Relaxed structures: SnGeO4

One point defect at a time was put into SnGeO4: Ge vacancy; Sn vacancy; H interstitial. The perfect cell has 24 atoms. Its lattice was held, and the atoms relaxed.

A neutral Ge vacancy in SnGeO4 (P-421m), 24-atom cell, spin-polarized, relaxed in PBEsol (VASP):
23
Lattice="-4.5987 4.5987 0 -4.5987 -4.5987 0 4.5987 0 6.1166" pbc="T T T"
O -3.737 -1.437 0.835
Sn -2.299 0 0.777
O -0.862 1.437 0.835
Sn -6.898 0 0.897
O -5.464 1.433 0.886
O -3.733 3.165 0.886
Ge -4.599 -2.299 2.3
Ge -4.599 2.299 2.29
O -3.3 -3.598 2.35
O -5.897 -1.001 2.35
O -1.383 -0.916 2.411
O -3.216 0.916 2.411
O -0.891 -3.19 3.657
O -3.667 -1.368 3.706
O 0.891 -1.408 3.657
O -0.932 1.368 3.706
Ge -2.299 0 3.814
Sn 0 -2.299 5.296
O -1.447 -0.852 5.273
O -3.151 0.852 5.273
Sn 0 2.299 5.297
O 1.4 0.899 5.357
O -1.4 3.7 5.357

A neutral Sn vacancy in SnGeO4 (P-421m), 24-atom cell, spin-polarized, relaxed in PBEsol (VASP):
23
Lattice="-4.5987 4.5987 0 -4.5987 -4.5987 0 4.5987 0 6.1166" pbc="T T T"
Sn -6.898 0 0.758
Sn -2.299 0 0.785
O -3.743 -1.444 0.878
O -0.855 1.444 0.878
O -5.459 1.439 0.962
O -3.738 3.16 0.962
Ge -4.599 2.299 2.318
O -3.224 -3.674 2.386
Ge -4.599 -2.299 2.391
O -5.973 -0.925 2.386
O -1.383 -0.916 2.408
O -3.216 0.916 2.408
O -0.916 -3.216 3.724
O 0.916 -1.383 3.724
O -3.647 -1.348 3.665
O -0.951 1.348 3.665
Ge -2.299 0 3.812
Ge 2.299 0 3.761
O -1.438 -0.862 5.239
O 1.471 0.829 5.205
O -3.161 0.862 5.239
O -1.471 3.77 5.205
Sn 0 -2.299 5.327

A neutral H interstitial in SnGeO4 (P-421m), 24-atom cell, relaxed in PBEsol (VASP):
25
Lattice="-4.5987 4.5987 0 -4.5987 -4.5987 0 4.5987 0 6.1166" pbc="T T T"
Sn -2.387 0.032 0.799
O -3.727 -1.487 0.929
Sn -7.003 0.006 0.868
O -5.61 1.497 0.934
O -1.003 1.522 0.922
O -3.739 3.056 0.924
O -3.482 -3.794 2.447
Ge -4.688 -2.224 2.384
O -6 -0.849 2.442
O -1.211 -0.765 2.437
O -3.327 0.824 2.44
Ge -4.606 2.165 2.379
H -0.412 -0.131 2.507
O -1.079 -3.158 3.754
O 0.909 -1.46 3.771
O -3.655 -1.418 3.77
Ge 2.216 -0.01 3.832
O -1.076 1.44 3.783
Ge -2.434 0.058 3.913
O -1.48 -0.773 5.313
O 3.147 -0.795 5.291
O -3.34 0.824 5.34
O 1.29 0.804 5.27
Sn -0.106 -2.265 5.366
Sn -0.082 2.304 5.365
